Relaxed structures: MgIrZn2

Films of MgIrZn2 with (100) faces were cut to different thicknesses. Each has the bulk's composition, and bare surfaces. Indices refer to the conventional cell of the ordered crystal (I4/mmm). On the tetragonal axes of the simpler crystal in which Mg and Ir aren't told apart, (100) is of the type {110}. The in-plane lattice was held at the bulk's, and all atoms relaxed.

MgIrZn2 (I4/mmm), relaxed in r2SCAN:
{"group": "I4/mmm", "cell": {"a": 3.806, "c": 7.897}, "sites": [["Ir", "2b", 0, 0, 0.5], ["Mg", "2a", 0, 0, 0], ["Zn", "4d", 0, 0.5, 0.25]]}

MgIrZn2 (I4/mmm), relaxed in PBEsol:
{"group": "I4/mmm", "cell": {"a": 3.808, "c": 7.816}, "sites": [["Ir", "2b", 0, 0, 0.5], ["Mg", "2a", 0, 0, 0], ["Zn", "4d", 0, 0.5, 0.25]]}

The (100) surface of MgIrZn2 (I4/mmm), 3.8 Å film, relaxed in r2SCAN:
8
Lattice="3.8057 0 0 0 7.8963 0 0 0 14.9039" pbc="T T F"
Mg 1.903 3.948 5.635
Zn 0 1.465 6.685
Zn 0 6.431 6.685
Ir 0 3.948 7.324
Ir 1.903 0 7.58
Zn 1.903 2.483 8.219
Zn 1.903 5.413 8.219
Mg 0 0 9.269

The (100) surface of MgIrZn2 (I4/mmm), 3.8 Å film, relaxed in PBEsol:
8
Lattice="3.8078 0 0 0 7.8156 0 0 0 14.9039" pbc="T T F"
Mg 1.904 3.908 5.676
Zn 0 1.459 6.649
Zn 0 6.356 6.649
Ir 0 3.908 7.379
Ir 1.904 0 7.525
Zn 1.904 2.449 8.255
Zn 1.904 5.367 8.255
Mg 0 0 9.228

The (100) surface of MgIrZn2 (I4/mmm), 5.7 Å film, relaxed in r2SCAN:
12
Lattice="3.8057 0 0 0 7.8963 0 0 0 16.8079" pbc="T T F"
Zn 0 1.787 6.454
Mg 1.903 3.948 6.481
Zn 0 6.109 6.454
Ir 1.903 0 6.567
Mg 0 0 8.404
Zn 1.903 1.951 8.404
Ir 0 3.948 8.404
Zn 1.903 5.945 8.404
Ir 1.903 0 10.241
Mg 1.903 3.948 10.327
Zn 0 1.787 10.354
Zn 0 6.109 10.354

The (100) surface of MgIrZn2 (I4/mmm), 5.7 Å film, relaxed in PBEsol:
12
Lattice="3.8078 0 0 0 7.8156 0 0 0 16.8079" pbc="T T F"
Zn 0 1.77 6.452
Mg 1.904 3.908 6.464
Zn 0 6.045 6.452
Ir 1.904 0 6.571
Mg 0 0 8.404
Zn 1.904 1.938 8.404
Ir 0 3.908 8.404
Zn 1.904 5.877 8.404
Ir 1.904 0 10.237
Mg 1.904 3.908 10.344
Zn 0 1.77 10.356
Zn 0 6.045 10.356

The (100) surface of MgIrZn2 (I4/mmm), 7.6 Å film, relaxed in r2SCAN:
16
Lattice="3.8057 0 0 0 7.8963 0 0 0 18.7118" pbc="T T F"
Mg 1.903 3.948 6.353
Zn 0 1.757 6.504
Zn 0 6.139 6.504
Ir 1.903 0 6.672
Ir 0 3.948 8.194
Zn 1.903 1.965 8.36
Zn 1.903 5.932 8.36
Mg 0 0 8.577
Mg 1.903 3.948 10.135
Zn 0 1.984 10.352
Zn 0 5.913 10.352
Ir 1.903 0 10.517
Ir 0 3.948 12.04
Zn 1.903 2.191 12.208
Zn 1.903 5.705 12.208
Mg 0 0 12.359

The (100) surface of MgIrZn2 (I4/mmm), 7.6 Å film, relaxed in PBEsol:
16
Lattice="3.8078 0 0 0 7.8156 0 0 0 18.7118" pbc="T T F"
Mg 1.904 3.908 6.336
Zn 0 1.743 6.498
Zn 0 6.073 6.498
Ir 1.904 0 6.666
Ir 0 3.908 8.198
Zn 1.904 1.945 8.364
Zn 1.904 5.871 8.364
Mg 0 0 8.57
Mg 1.904 3.908 10.142
Zn 0 1.963 10.348
Zn 0 5.853 10.348
Ir 1.904 0 10.514
Ir 0 3.908 12.046
Zn 1.904 2.165 12.214
Zn 1.904 5.651 12.214
Mg 0 0 12.376
